Relaxed structures: Ta2O5

The outermost plane of O on both faces of a (010) film of Ta2O5 was replaced by S or Se. The film has 14 atoms in its cell. They relaxed, at the in-plane lattice that an earlier step gave it.

A (010) film of Ta2O5, about 13 Å thick, with S for the outermost O, relaxed in PBE (Quantum ESPRESSO):
14
Lattice="3.9055 0 0 0 3.8696 0 0 0 24.0778" pbc="T T F"
S 2.281 1.935 5.512
S 0.69 0 5.652
Ta 0.188 1.935 6.834
O 3.901 1.935 8.735
O 1.94 1.935 10.65
Ta 3.867 1.935 10.677
O 3.898 0 11.207
O 0.008 1.935 12.871
Ta 0.039 0 13.401
O 1.966 0 13.427
O 0.005 0 15.342
Ta 3.718 0 17.244
S 3.216 1.935 18.426
S 1.624 0 18.566
